Computed properties of InAsO4 (Cmcm)

This crystal was modelled from MnVO4 (Cmcm) by replacing Mn by In, then replacing V by As.

Method
The geometry is from LDA (Quantum ESPRESSO, 90 Ry cutoff) under symmetry constraints. Single-point runs followed with rSCAN (VASP) and PBE (VASP). Values from the machine-learned potential SevenNet-0 follow a separate relaxation.

Computing times, on virtual CPUs of a shared server
Method | k-points | One run
LDA (Quantum ESPRESSO) | 6×6×5 | 3.5 min on 8 CPUs
PBE (VASP) | 6×6×5 | not given
rSCAN (VASP) | 6×6×5 | not given
SevenNet-0 | n/a | under 1 s on 1 CPU
One run is the wall time to compute the 12-atom cell from scratch, at fixed geometry with those k-points, plus any analysis of its bands, orbitals and charges, which differs between methods.

Structure
{"space_group": "Cmcm (No. 63)", "abc_angstrom": [5.54, 8.032, 6.789], "angles": [90, 90, 90], "sites": [["O", "8f", 0, 0.7439, 0.0365], ["O", "8g", 0.2472, 0.0189, 0.25], ["As", "4c", 0, 0.6424, 0.25], ["In", "4a", 0, 0, 0]]}

In has 6 O at 2.07 to 2.19 Å; As has 4 O at 1.66 to 1.72 Å.

Properties
Property | Method and value
Band gap (eV) | LDA gives 1.72, rSCAN gives 2.50, PBE gives 1.88
Formation energy (eV/atom) | LDA gives −1.678
Volume per atom (Å³) | LDA gives 12.59, SevenNet-0 gives 13.78
Bulk modulus (GPa) | SevenNet-0 gives 67
Harmonic-mean electron mass (m_e) | LDA gives 0.290, rSCAN gives 0.308, PBE gives 0.294
Harmonic-mean hole mass (m_e) | LDA gives 1.61, rSCAN gives 1.64, PBE gives 1.64
Shear modulus (GPa) | SevenNet-0 gives 35
Debye temperature from elasticity (K) | SevenNet-0 gives 363
Highest TO phonon at Γ (cm⁻¹) | SevenNet-0 gives 834

In LDA the gap is indirect; the valence edge is mainly O p; the conduction edge is mainly In s and O s. Local-orbital PBE in the program SIESTA disagrees on the band gap, giving 1.08 eV.

Stability
At 0 K, local-orbital PBE in the program SIESTA finds no imaginary vibration at the zone centre.